NaAl2NbO6 (P4mm)

This crystal was modelled from NaBi2NbO6 (P4mm; itself made from SrTiO3 by substitution) by replacing Bi by Al.

Method
GPAW relaxed the cell in PBE, with GPAW's PBE PAW data sets, plane waves to 800 eV, Gaussian smearing of 0.02 eV. That geometry also served for r2SCAN (VASP). A copy was also relaxed with the machine-learned potential SevenNet-l3i5.

Computing times, on virtual CPUs of a shared server
Method | k-points | One run
PBE (GPAW) | 8×8×3 | 2.4 min on 2 CPUs
r2SCAN (VASP) | 8×8×3 | not given
SevenNet-l3i5 | n/a | under 1 s on 1 CPU
One run is the wall time to compute the 10-atom cell from scratch, at fixed geometry with those k-points, plus any analysis of its bands, orbitals and charges, which differs between methods.

An atom moved by 1.0 Å as the cell relaxed, so its bonds may not be those that it was built with. A machine-learned potential finds that this structure, once disturbed, distorts and gains at least 253 meV per atom.

Properties
Property | PBE | SevenNet-l3i5 | r2SCAN
Band gap (eV) | 0.22 | n/a | 0.66
Formation energy (eV/atom) | −2.310 | −2.295 | n/a
Volume per atom (Å³) | 12.79 | 12.99 | n/a

LDA in the program VASP disagrees on the volume per atom, giving 11.73 Å³.

Stability
At 0 K, SevenNet-l3i5 finds it unstable, with imaginary vibration at the zone centre (down to 92i cm⁻¹).

Structure
data_NaAl2NbO6
_symmetry_space_group_name_H-M 'P4mm'
_symmetry_Int_Tables_number 99
_cell_length_a 3.616
_cell_length_b 3.616
_cell_length_c 9.779
_cell_angle_alpha 90
_cell_angle_beta 90
_cell_angle_gamma 90
loop_
_atom_site_label
_atom_site_fract_x
_atom_site_fract_y
_atom_site_fract_z
O1 0 0.5 0.2235
O2 0.5 0.5 0.9507
O3 0 0.5 0.6954
O4 0.5 0.5 0.4735
Na1 0 0 0.0395
Nb1 0.5 0.5 0.2852
Al1 0.5 0.5 0.7793
Al2 0 0 0.634

Na has 8 O at 2.55 to 2.70 Å; Nb has 5 O at 1.84 to 1.91 Å.